Relaxed structures: SnGeSi4

One point defect at a time was put into SnGeSi4: Si vacancy (next to 2 Ge and 2 Si); Si vacancy (next to 2 Si and 2 Sn); Sn-on-Ge antisite. The perfect cell has 30 atoms. Its lattice was held, and the atoms relaxed.

A neutral Si vacancy (next to 2 Ge and 2 Si) in SnGeSi4 (Imm2), 30-atom cell, relaxed in PBE (VASP):
29
Lattice="-4.034 -8.0572 0 8.068 -4.0286 0 -2.017 6.0429 8.5777" pbc="T T T"
Si 6.053 -6.067 0.077
Si -2.017 -6.043 0.083
Si 2.015 -1.99 0.077
Si 2.038 -10.085 0.169
Si 1.996 -6.029 0.169
Si -1.984 -8.048 1.412
Si 6.053 -4.054 1.399
Si -2.05 -4.038 1.412
Si 2.015 -4.003 1.399
Ge 0.189 -8.054 2.574
Ge 3.845 -8.061 2.574
Ge -0.012 -4.03 2.793
Ge 4.034 -4.029 2.797
Ge 0.012 0.002 2.793
Si 0.004 -6.109 4.076
Si 4.012 -6.102 4.085
Si 4.056 -1.955 4.085
Si -0.004 2.08 4.076
Si 0 -2.014 4.155
Sn 2 -6.031 5.728
Sn -2.036 -2.036 5.744
Sn 2.036 -1.993 5.744
Sn -2 2.003 5.728
Sn 2.017 2.014 5.735
Si -2.017 4.029 7.346
Si -1.969 -4.026 7.417
Si 1.999 -4.012 7.389
Si -1.999 -0.016 7.389
Si 1.969 -0.002 7.417

A neutral Si vacancy (next to 2 Si and 2 Sn) in SnGeSi4 (Imm2), 30-atom cell, relaxed in PBE (VASP):
29
Lattice="-4.034 -8.0572 0 8.068 -4.0286 0 -2.017 6.0429 8.5777" pbc="T T T"
Si 5.906 -6.184 0.027
Si 1.981 -6.032 0.018
Si -1.999 -6.101 0.058
Si 2.072 -2.1 0.068
Si 1.979 -8.062 1.288
Si 6.068 -4.148 1.28
Si -2.024 -8.13 1.375
Si -2.129 -4.118 1.412
Si 2.083 -4.062 1.424
Ge 0.024 -8.156 2.747
Ge -0.03 -4.061 2.732
Ge -0.045 -0.019 2.743
Ge 3.919 -8.134 2.782
Ge 4.128 -4.066 2.771
Si -0.175 -6.104 4.081
Si 4.047 -6.089 4.124
Si 4.648 -2.069 4.138
Si 0.123 -2.041 4.12
Si -0.653 1.965 4.136
Sn 1.929 -6.269 5.649
Sn 2.318 -2.126 5.643
Sn 1.681 2.022 5.636
Sn -1.956 -1.825 5.744
Sn -2.05 3.256 7.122
Si 1.936 -0.056 7.244
Si 2.056 -4.193 7.291
Si -2.013 -3.985 7.29
Si -2.038 0.379 7.317
Si 0.02 -4.09 8.575

A neutral Sn-on-Ge antisite in SnGeSi4 (Imm2), 30-atom cell, relaxed in PBE (VASP):
30
Lattice="-4.034 -8.0572 0 8.068 -4.0286 0 -2.017 6.0429 8.5777" pbc="T T T"
Si 2.021 -10.088 0.054
Si -2.021 -6.026 0.054
Si 2.047 -6.041 0.051
Si 6.051 -6.043 0.068
Si 1.987 -2.016 0.051
Si -2.126 -8.05 1.324
Si 2.126 -8.064 1.324
Si -1.99 -4.027 1.387
Si 2.017 -4.029 1.377
Si 6.024 -4.03 1.387
Sn 0 -8.057 2.794
Ge 4.076 -8.078 2.765
Ge 4.018 -4.077 2.765
Ge 0.016 -3.98 2.765
Ge -0.042 0.021 2.765
Si 4.035 -6.078 4.131
Si -0.001 -1.979 4.131
Si 0 2.014 4.145
Si 0.007 -5.907 4.221
Si 4.027 -2.15 4.221
Sn -2.017 -2.014 5.725
Sn 2.047 -6.034 5.753
Sn 1.987 -2.023 5.753
Sn -2.004 1.981 5.756
Sn 2.004 2.048 5.756
Si 2.017 -4.029 7.344
Si 2.035 0.014 7.323
Si -2.035 4.015 7.323
Si -2.034 -4.006 7.356
Si -2 -0.022 7.356
